Relaxed structures: Hf2WTiC4

One point defect at a time was put into Hf2WTiC4: C vacancy (next to 3 Hf and 3 Ti); Ti-on-W antisite. The perfect cell has 32 atoms. Its lattice was held, and the atoms relaxed.

Hf2WTiC4 (R3m), relaxed in PBEsol:
{"group": "R3m", "cell": {"a": 3.156, "c": 30.853}, "sites": [["C", "3a", 0, 0, 0.1248], ["C", "3a", 0, 0, 0.3702], ["C", "3a", 0, 0, 0.6251], ["C", "3a", 0, 0, 0.8793], ["Hf", "3a", 0, 0, 0.5027], ["Hf", "3a", 0, 0, 0.7483], ["Ti", "3a", 0, 0, 0.2524], ["W", "3a", 0, 0, 0.9972]]}

Hf2WTiC4 (R3m), relaxed in r2SCAN+SOC:
{"group": "R3m", "cell": {"a": 3.175, "c": 31.031}, "sites": [["C", "3a", 0, 0, 0.1247], ["C", "3a", 0, 0, 0.3704], ["C", "3a", 0, 0, 0.6253], ["C", "3a", 0, 0, 0.879], ["Hf", "3a", 0, 0, 0.5026], ["Hf", "3a", 0, 0, 0.7483], ["Ti", "3a", 0, 0, 0.2524], ["W", "3a", 0, 0, 0.9974]]}

A neutral C vacancy (next to 3 Hf and 3 Ti) in Hf2WTiC4 (R3m), 32-atom cell, relaxed in r2SCAN:
{"group": "R3m", "cell": {"a": 6.354, "c": 31.039}, "sites": [["C", "3a", 0, 0, 0.1261], ["C", "3a", 0, 0, 0.3723], ["C", "3a", 0, 0, 0.6258], ["C", "9b", 0.002, 0.501, 0.6241], ["C", "9b", 0.1668, 0.3336, 0.2122], ["C", "9b", 0.167, 0.3339, 0.7029], ["C", "9b", 0.1679, 0.3358, 0.4581], ["Hf", "3a", 0, 0, 0.5035], ["Hf", "3a", 0, 0, 0.748], ["Hf", "9b", 0.1674, 0.3348, 0.0814], ["Hf", "9b", 0.1694, 0.3388, 0.8347], ["Ti", "3a", 0, 0, 0.2508], ["Ti", "9b", 0.0162, 0.5081, 0.2548], ["W", "3a", 0, 0, 0.9965], ["W", "9b", 0.0201, 0.51, 0.9976]]}

A neutral C vacancy (next to 3 Hf and 3 Ti) in Hf2WTiC4 (R3m), 32-atom cell, relaxed in PBEsol:
{"group": "R3m", "cell": {"a": 6.312, "c": 30.853}, "sites": [["C", "3a", 0, 0, 0.1284], ["C", "3a", 0, 0, 0.3739], ["C", "3a", 0, 0, 0.8743], ["C", "9b", 0.0002, 0.5001, 0.1304], ["C", "9b", 0.0003, 0.5001, 0.6209], ["C", "9b", 0.002, 0.501, 0.3751], ["C", "9b", 0.1675, 0.335, 0.2093], ["Hf", "3a", 0, 0, 0.7516], ["Hf", "3a", 0, 0, 0.9967], ["Hf", "9b", 0.001, 0.5005, 0.7519], ["Hf", "9b", 0.0054, 0.5027, 0.9984], ["Ti", "3a", 0, 0, 0.2488], ["Ti", "9b", 0.1748, 0.3495, 0.5788], ["W", "3a", 0, 0, 0.504], ["W", "9b", 0.1738, 0.3476, 0.8358]]}

A neutral C vacancy (next to 3 Hf and 3 Ti) in Hf2WTiC4 (R3m), 32-atom cell, relaxed in r2SCAN+SOC:
{"group": "R3m", "cell": {"a": 6.351, "c": 31.031}, "sites": [["C", "3a", 0, 0, 0.1274], ["C", "3a", 0, 0, 0.3739], ["C", "3a", 0, 0, 0.8741], ["C", "9b", 0.0004, 0.5002, 0.6211], ["C", "9b", 0.0007, 0.5003, 0.1304], ["C", "9b", 0.0026, 0.5013, 0.3752], ["C", "9b", 0.1677, 0.3354, 0.2094], ["Hf", "3a", 0, 0, 0.7522], ["Hf", "3a", 0, 0, 0.9965], ["Hf", "9b", 0.0015, 0.5008, 0.752], ["Hf", "9b", 0.0055, 0.5028, 0.9987], ["Ti", "3a", 0, 0, 0.2492], ["Ti", "9b", 0.1746, 0.3493, 0.5785], ["W", "3a", 0, 0, 0.5034], ["W", "9b", 0.1774, 0.3548, 0.8357]]}

A neutral Ti-on-W antisite in Hf2WTiC4 (R3m), 32-atom cell, relaxed in r2SCAN:
{"group": "R3m", "cell": {"a": 6.354, "c": 31.039}, "sites": [["C", "3a", 0, 0, 0.1246], ["C", "3a", 0, 0, 0.3704], ["C", "3a", 0, 0, 0.6251], ["C", "3a", 0, 0, 0.8791], ["C", "9b", 0.0002, 0.5001, 0.1247], ["C", "9b", 0.0003, 0.5002, 0.8791], ["C", "9b", 0.0014, 0.5007, 0.3704], ["C", "9b", 0.1671, 0.3342, 0.9587], ["Hf", "3a", 0, 0, 0.5027], ["Hf", "3a", 0, 0, 0.7487], ["Hf", "9b", 0, 0.5, 0.5027], ["Hf", "9b", 0.0008, 0.5004, 0.7481], ["Ti", "3a", 0, 0, 0.2518], ["Ti", "3a", 0, 0, 0.9975], ["Ti", "9b", 0.1671, 0.3342, 0.5859], ["W", "9b", 0.0007, 0.5004, 0.9971]]}

A neutral Ti-on-W antisite in Hf2WTiC4 (R3m), 32-atom cell, relaxed in PBEsol:
{"group": "R3m", "cell": {"a": 6.312, "c": 30.853}, "sites": [["C", "3a", 0, 0, 0.1206], ["C", "3a", 0, 0, 0.3751], ["C", "3a", 0, 0, 0.6297], ["C", "3a", 0, 0, 0.8753], ["C", "9b", 0.0004, 0.5002, 0.3748], ["C", "9b", 0.1668, 0.3335, 0.2086], ["C", "9b", 0.1668, 0.3336, 0.454], ["C", "9b", 0.1672, 0.3345, 0.9631], ["Hf", "3a", 0, 0, 0.2513], ["Hf", "3a", 0, 0, 0.4973], ["Hf", "9b", 0.1667, 0.3334, 0.8306], ["Hf", "9b", 0.167, 0.3341, 0.5853], ["Ti", "3a", 0, 0, 0.0026], ["Ti", "3a", 0, 0, 0.7482], ["Ti", "9b", 0.0007, 0.5004, 0.7474], ["W", "9b", 0.1669, 0.3338, 0.3363]]}

A neutral Ti-on-W antisite in Hf2WTiC4 (R3m), 32-atom cell, relaxed in r2SCAN+SOC:
{"group": "R3m", "cell": {"a": 6.351, "c": 31.031}, "sites": [["C", "3a", 0, 0, 0.1209], ["C", "3a", 0, 0, 0.3749], ["C", "3a", 0, 0, 0.6296], ["C", "3a", 0, 0, 0.8754], ["C", "9b", 0.001, 0.5005, 0.3747], ["C", "9b", 0.1668, 0.3335, 0.2087], ["C", "9b", 0.1668, 0.3336, 0.4543], ["C", "9b", 0.1674, 0.3348, 0.9629], ["Hf", "3a", 0, 0, 0.2513], ["Hf", "3a", 0, 0, 0.4973], ["Hf", "9b", 0.1667, 0.3334, 0.8307], ["Hf", "9b", 0.1671, 0.3342, 0.5852], ["Ti", "3a", 0, 0, 0.0025], ["Ti", "3a", 0, 0, 0.7482], ["Ti", "9b", 0.0009, 0.5005, 0.7474], ["W", "9b", 0.1671, 0.3342, 0.3362]]}
